Crystal record: H2HgSiO4 (Pmc21)

The starting structure is that of HGaO2 (Pnma), with Ga replaced by equal parts of Hg and Si in one ordered arrangement.

How was it computed?
VASP relaxed the cell in r2SCAN, with PBE PAW potentials (H, O, Si, Hg), a 520 eV cutoff, Gaussian smearing of 0.02 eV. That geometry also served for the hybrid HSE06@PBE (GPAW). A copy was also relaxed with PBEsol (VASP).

Computing times, on virtual CPUs of a shared server
Method | k-points | One run
r2SCAN (VASP) | 8×5×2 | not given
r2SCAN (GPAW) | 8×5×2 | 3.5 min on 8 CPUs
PBEsol (VASP) | 8×5×2 | not given
SCAN (VASP) | 8×5×2 | not given
HSE06@PBE (GPAW) | 5×3×1 | 2.6 min on 2 CPUs
One run is the wall time to compute the 16-atom cell from scratch, at fixed geometry with those k-points, plus any analysis of its bands, orbitals and charges, which differs between methods.

A machine-learned potential finds that this structure, once disturbed, distorts and gains at least 24 meV per atom. Spin-orbit coupling is left out of the properties listed below, though the crystal holds Hg.

Where are the atoms?
The crystal is orthorhombic (Pmc21). Its primitive cell in POSCAR format:
H2HgSiO4
1.0
2.8646 0 0
0 4.7482 0
0 0 10.6354
H O Si Hg
4 8 2 2
Direct
0 0.8844 0.6084
0 0.1156 0.1084
0.5 0.6023 0.4204
0.5 0.3977 0.9204
0 0.5615 0.6579
0 0.4385 0.1579
0.5 0.7904 0.2832
0.5 0.2096 0.7832
0 0.089 0.5848
0 0.911 0.0848
0.5 0.4231 0.4683
0.5 0.5769 0.9683
0.5 0.3381 0.6329
0.5 0.6619 0.1329
0 0.1377 0.3441
0 0.8623 0.8441

What does the calculation predict?
Property | r2SCAN | HSE06@PBE | PBEsol
Band gap (eV) | 1.15 | 2.32 | 0.82
Formation energy (eV/atom) | −1.419 | n/a | −1.424
Volume per atom (Å³) | 9.04 | n/a | 8.87
Harmonic-mean electron mass (m_e) | 0.330 | n/a | 0.314

In r2SCAN the gap is direct; the valence edge is mainly O p; the conduction edge is mainly Hg s and O s. In GPAW, r2SCAN gives a band gap of 1.25 eV.

What is known of its stability?
At 0 K, the machine-learned potential MACE-MPA-0 finds it unstable, with imaginary vibration at the zone centre (down to 56i cm⁻¹).